Computed properties of In7Zn5 (Pmm2)

In7Zn5 was derived from In7Sn5 (Pmm2) by replacing Sn by Zn.

We optimised the atoms and lattice with plane-wave r2SCAN in our DFT code, keeping the symmetry. We then ran the hybrid HSE06 (our DFT code) on the result. For comparison we relaxed it with PBEsol (our DFT code) and the machine-learned potential PET-MAD-S 1.6.

Computing times, on virtual CPUs of a shared AMD EPYC server
Method | k-points | One run
r2SCAN (our DFT code) | 10×3×3 | 84 s on 1 CPU
r2SCAN (GPAW) | 10×3×3 | not given
PBEsol (our DFT code) | 10×3×3 | 46 s on 1 CPU
r2SCAN+SOC (our DFT code) | 10×3×3 | 2.2 min on 2 CPUs
HSE06 (our DFT code) | 10×3×3 | 3.1 min on 4 CPUs
PET-MAD-S 1.6 | n/a | under 1 s on 1 CPU
One run is the wall time to compute the 12-atom cell from scratch, at fixed geometry with those k-points, plus any analysis of its bands, orbitals and charges, which differs between methods.

A machine-learned potential finds that this structure, once disturbed, distorts and gains at least 36 meV per atom. HSE06 tends to make a metal's bands too wide and its moments too large, so a GGA is often nearer to measurement. The density of states is a broadened average over interpolated bands, and can be 20% or more from the value at the Fermi level itself.

data_In7Zn5
_symmetry_space_group_name_H-M 'Pmm2'
_symmetry_Int_Tables_number 25
_cell_length_a 3.083
_cell_length_b 9.202
_cell_length_c 9.028
_cell_angle_alpha 90
_cell_angle_beta 90
_cell_angle_gamma 90
loop_
_atom_site_label
_atom_site_fract_x
_atom_site_fract_y
_atom_site_fract_z
In1 0 0 0.0539
In2 0 0 0.437
In3 0.5 0.5 0.2147
In4 0 0.336 0.5091
In5 0.5 0.1673 0.7691
Zn1 0.5 0.5 0.8
Zn2 0 0.3381 0.9882
Zn3 0.5 0.2031 0.231

Property | r2SCAN | HSE06 | PBEsol | PET-MAD-S 1.6
Formation energy (eV/atom) | 0.112 | n/a | 0.106 | 0.087
Volume per atom (Å³) | 21.34 | n/a | 20.89 | 21.40
Density of states within 0.4 eV of E_F (states/eV per atom) | 0.39 | 0.35 | 0.41 | n/a
Highest phonon at Γ (cm⁻¹) | n/a | n/a | 171 | 166

It has no band gap in r2SCAN. It has none in HSE06 either.

At 0 K, PBEsol finds a vibration that is very soft or unstable. In r2SCAN it is unstable against its elements.